Trigonal Ba4IrS6 from first principles

This crystal was built from Ba4IrO6 (R-3c) by replacing O by S.

Method
Structure relaxed by r2SCAN in the program VASP. Also run on that structure: HLE17 (VASP). Relaxed separately: PBEsol (VASP) and the machine-learned potential MACE-MPA-0.

Computing times, on virtual CPUs of a shared Intel Xeon server
Method | k-points | One run
r2SCAN (VASP) | 4×4×4 | not given
r2SCAN (GPAW) | 4×4×4 | 16 min on 8 CPUs
PBEsol (VASP) | 4×4×4 | not given
HLE17 (VASP) | 4×4×4 | not given
HSE06 (VASP) | 2×2×2 | not given
HSEsol (VASP) | 2×2×2 | not given
MACE-MPA-0 | n/a | under 1 s on 1 CPU
One run is the wall time to compute the 22-atom cell from scratch, at fixed geometry with those k-points, plus any analysis of its bands, orbitals and charges, which differs between methods.

The formation energy's elemental references include the S8 molecule. HLE17 is the meta-GGA TPSS with its exchange raised by a quarter and its correlation halved, for band gaps. The density of states is a broadened average over interpolated bands, and can be 20% or more from the value at the Fermi level itself.

Properties
Formation energy (eV/atom): r2SCAN gives −1.819, PBEsol gives −1.628, MACE-MPA-0 gives −1.547
Volume per atom (Å³): r2SCAN gives 27.18, PBEsol gives 25.87, MACE-MPA-0 gives 28.04
Bulk modulus (GPa): MACE-MPA-0 gives 36
Density of states within 0.4 eV of E_F (states/eV per atom): r2SCAN gives 0.59, PBEsol gives 0.56, HLE17 gives 0.73

It has no band gap in r2SCAN, and the states at the Fermi level are mainly Ir d and S p.

Stability
At 0 K, MACE-MPA-0 finds no imaginary vibration at the zone centre.

Structure
data_Ba4IrS6
_symmetry_space_group_name_H-M 'R-3c'
_symmetry_Int_Tables_number 167
_cell_length_a 11.833
_cell_length_b 11.833
_cell_length_c 14.792
_cell_angle_alpha 90
_cell_angle_beta 90
_cell_angle_gamma 120
loop_
_atom_site_label
_atom_site_fract_x
_atom_site_fract_y
_atom_site_fract_z
S1 0.1812 0.0252 0.0951
Ba1 0 0 0.25
Ba2 0 0.3725 0.25
Ir1 0 0 0